Computed properties of Y3Au4Ga2 (C2/m)

The starting structure is a calculated one from the Alexandria database (agm005601592).

How was it computed?
The geometry is from r2SCAN (our DFT code, 500 eV cutoff) under symmetry constraints. Single-point runs followed with the hybrid HSE06 (our DFT code). Values from PBEsol (our DFT code) and the machine-learned potential MACE-MPA-0 follow a separate relaxation.

Computing times, on virtual CPUs of a shared AMD EPYC server
Method | k-points | One run
r2SCAN (our DFT code) | 8×8×4 | 1.8 min on 1 CPU
r2SCAN (VASP) | 8×8×4 | not given
PBEsol (our DFT code) | 8×8×4 | 63 s on 1 CPU
HSE06 (our DFT code) | 8×8×4 | 68 s on 8 CPUs
HSE12s (our DFT code) | 8×8×4 | 64 s on 8 CPUs
MACE-MPA-0 | n/a | under 1 s on 1 CPU
One run is the wall time to compute the 9-atom cell from scratch, at fixed geometry with those k-points, plus any analysis of its bands, orbitals and charges, which differs between methods.

HSE06 tends to make a metal's bands too wide and its moments too large, so a GGA is often nearer to measurement. The density of states is a broadened average over interpolated bands, and can be 20% or more from the value at the Fermi level itself.

Where are the atoms?
The crystal is monoclinic (C2/m). Its primitive cell in POSCAR format:
Y3Au4Ga2
1.0
5.3071 -2.2669 0.028
5.3071 2.2669 0.028
-3.6921 0 7.8172
Ga Y Au
2 3 4
Direct
0.3591 0.3591 0.6881
0.6409 0.6409 0.3119
0 0 0
0.3486 0.3486 0.3176
0.6514 0.6514 0.6824
0.0795 0.0795 0.4023
0.9205 0.9205 0.5977
0.2836 0.2836 0.933
0.7164 0.7164 0.067

What is known of its stability?
At 0 K, PBEsol finds no imaginary vibration at the zone centre, though MACE-MPA-0 finds a vibration that is very soft or unstable.

What does the calculation predict?
Formation energy (eV/atom): r2SCAN gives −0.905, PBEsol gives −0.855, MACE-MPA-0 gives −0.817
Volume per atom (Å³): r2SCAN gives 20.95, PBEsol gives 20.35, MACE-MPA-0 gives 21.57
Bulk modulus (GPa): PBEsol gives 103, MACE-MPA-0 gives 85
Density of states at E_F (states/eV per atom): r2SCAN gives 0.47, HSE06 gives 0.40, PBEsol gives 0.49
Shear modulus (GPa): PBEsol gives 43, MACE-MPA-0 gives 31
Debye temperature from elasticity (K): PBEsol gives 244, MACE-MPA-0 gives 210

It has no band gap in r2SCAN. It has none in HSE06 or HSE12s either.